Relaxed structures: Ga3AlSb4

In Ga3AlSb4, one Sb atom in 16 (next to 4 Ga) was replaced by As, Sn or Te. All runs used one cell of 32 atoms, in which the atoms and the lattice relaxed.

As substituting for Sb (next to 4 Ga) in Ga3AlSb4 (Amm2), 1 in 16, relaxed in r2SCAN (VASP):
{"group": "Cmm2", "cell": {"a": 8.665, "b": 17.306, "c": 12.22}, "sites": [["Al", "4c", 0.25, 0.25, 0.4998], ["Al", "4d", 0.2496, 0, 0.9998], ["As", "2b", 0, 0.5, 0.3753], ["Ga", "4c", 0.25, 0.25, 0.0023], ["Ga", "4d", 0.2387, 0.5, 0.4935], ["Ga", "4e", 0, 0.1234, 0.7467], ["Ga", "4e", 0, 0.1259, 0.2493], ["Ga", "4e", 0, 0.3744, 0.7511], ["Ga", "4e", 0, 0.3814, 0.2571], ["Sb", "2a", 0, 0, 0.3746], ["Sb", "2a", 0, 0, 0.8739], ["Sb", "2b", 0, 0.5, 0.8747], ["Sb", "4e", 0, 0.2481, 0.8753], ["Sb", "4e", 0, 0.2517, 0.3744], ["Sb", "8f", 0.2473, 0.3763, 0.6232], ["Sb", "8f", 0.2474, 0.3757, 0.1276]]}

As substituting for Sb (next to 4 Ga) in Ga3AlSb4 (Amm2), 1 in 16, relaxed in PBEsol (VASP):
{"group": "Cmm2", "cell": {"a": 8.645, "b": 17.255, "c": 12.179}, "sites": [["Al", "4c", 0.25, 0.25, 0.4998], ["Al", "4d", 0.2496, 0, 0.9998], ["As", "2b", 0, 0.5, 0.3754], ["Ga", "4c", 0.25, 0.25, 0.0022], ["Ga", "4d", 0.2385, 0.5, 0.4934], ["Ga", "4e", 0, 0.1234, 0.7464], ["Ga", "4e", 0, 0.1257, 0.2494], ["Ga", "4e", 0, 0.3742, 0.7511], ["Ga", "4e", 0, 0.3815, 0.2569], ["Sb", "2a", 0, 0, 0.3751], ["Sb", "2a", 0, 0, 0.8736], ["Sb", "2b", 0, 0.5, 0.8744], ["Sb", "4e", 0, 0.2479, 0.8753], ["Sb", "4e", 0, 0.2518, 0.374], ["Sb", "8f", 0.2472, 0.3764, 0.6234], ["Sb", "8f", 0.2474, 0.3756, 0.1278]]}

Sn substituting for Sb (next to 4 Ga) in Ga3AlSb4 (Amm2), 1 in 16, relaxed in r2SCAN (VASP):
{"group": "Cmm2", "cell": {"a": 8.687, "b": 17.417, "c": 12.279}, "sites": [["Al", "4c", 0.25, 0.25, 0.4991], ["Al", "4d", 0.2494, 0.5, 0.001], ["Ga", "4c", 0.25, 0.25, 0.0008], ["Ga", "4d", 0.2461, 0.5, 0.4985], ["Ga", "4e", 0, 0.1241, 0.2502], ["Ga", "4e", 0, 0.1256, 0.7515], ["Ga", "4e", 0, 0.3751, 0.7487], ["Ga", "4e", 0, 0.3762, 0.2527], ["Sb", "2a", 0, 0, 0.376], ["Sb", "2a", 0, 0, 0.8747], ["Sb", "2b", 0, 0.5, 0.8736], ["Sb", "4e", 0, 0.2494, 0.3728], ["Sb", "4e", 0, 0.2509, 0.8753], ["Sb", "8f", 0.2485, 0.1243, 0.6246], ["Sb", "8f", 0.2492, 0.3742, 0.1256], ["Sn", "2b", 0, 0.5, 0.3734]]}

Sn substituting for Sb (next to 4 Ga) in Ga3AlSb4 (Amm2), 1 in 16, relaxed in PBEsol (VASP):
{"group": "Cmm2", "cell": {"a": 8.666, "b": 17.359, "c": 12.223}, "sites": [["Al", "4c", 0.25, 0.25, 0.4992], ["Al", "4d", 0.2495, 0.5, 0.0011], ["Ga", "4c", 0.25, 0.25, 0.0007], ["Ga", "4d", 0.246, 0.5, 0.4982], ["Ga", "4e", 0, 0.1238, 0.2502], ["Ga", "4e", 0, 0.1258, 0.7514], ["Ga", "4e", 0, 0.3751, 0.7485], ["Ga", "4e", 0, 0.3764, 0.2529], ["Sb", "2a", 0, 0, 0.3766], ["Sb", "2a", 0, 0, 0.8743], ["Sb", "2b", 0, 0.5, 0.8733], ["Sb", "4e", 0, 0.2493, 0.3723], ["Sb", "4e", 0, 0.251, 0.8753], ["Sb", "8f", 0.2484, 0.1241, 0.6247], ["Sb", "8f", 0.249, 0.3741, 0.1258], ["Sn", "2b", 0, 0.5, 0.374]]}

Te substituting for Sb (next to 4 Ga) in Ga3AlSb4 (Amm2), 1 in 16, relaxed in r2SCAN (VASP):
{"group": "Cmm2", "cell": {"a": 8.78, "b": 17.449, "c": 12.263}, "sites": [["Al", "4c", 0.25, 0.25, 0.5], ["Al", "4d", 0.2497, 0, 0.9987], ["Ga", "4c", 0.25, 0.25, 0.9993], ["Ga", "4d", 0.2404, 0, 0.5036], ["Ga", "4e", 0, 0.125, 0.7501], ["Ga", "4e", 0, 0.1258, 0.2496], ["Ga", "4e", 0, 0.3712, 0.245], ["Ga", "4e", 0, 0.3751, 0.7508], ["Sb", "2a", 0, 0, 0.3728], ["Sb", "2a", 0, 0, 0.8742], ["Sb", "2b", 0, 0.5, 0.875], ["Sb", "4e", 0, 0.2499, 0.3759], ["Sb", "4e", 0, 0.25, 0.8758], ["Sb", "8f", 0.248, 0.125, 0.1247], ["Sb", "8f", 0.2497, 0.3746, 0.6264], ["Te", "2b", 0, 0.5, 0.3761]]}

Te substituting for Sb (next to 4 Ga) in Ga3AlSb4 (Amm2), 1 in 16, relaxed in PBEsol (VASP):
{"group": "Cmm2", "cell": {"a": 8.748, "b": 17.395, "c": 12.226}, "sites": [["Al", "4c", 0.25, 0.25, 0.4997], ["Al", "4d", 0.2497, 0, 0.9984], ["Ga", "4c", 0.25, 0.25, 0.9997], ["Ga", "4d", 0.2407, 0, 0.5038], ["Ga", "4e", 0, 0.1251, 0.7499], ["Ga", "4e", 0, 0.1259, 0.2496], ["Ga", "4e", 0, 0.3718, 0.2453], ["Ga", "4e", 0, 0.3748, 0.7509], ["Sb", "2a", 0, 0, 0.3728], ["Sb", "2a", 0, 0, 0.8736], ["Sb", "2b", 0, 0.5, 0.8744], ["Sb", "4e", 0, 0.2498, 0.876], ["Sb", "4e", 0, 0.2501, 0.3754], ["Sb", "8f", 0.248, 0.125, 0.1247], ["Sb", "8f", 0.2495, 0.3746, 0.6266], ["Te", "2b", 0, 0.5, 0.3765]]}
